Relaxed structures: SrSnO3

In SrSnO3, every Sr atom was replaced by Ca, Ge or Ba. Each began in the structure of SrSnO3, and the atoms and the lattice relaxed within its symmetry.

BaSnO3 (Pm-3m), held on the lattice of SrSnO3, relaxed in PBEsol (ABINIT):
{"group": "Pm-3m", "cell": {"a": 4.066}, "sites": [["Ba", "1b", 0.5, 0.5, 0.5], ["O", "3d", 0, 0, 0.5], ["Sn", "1a", 0, 0, 0]]}
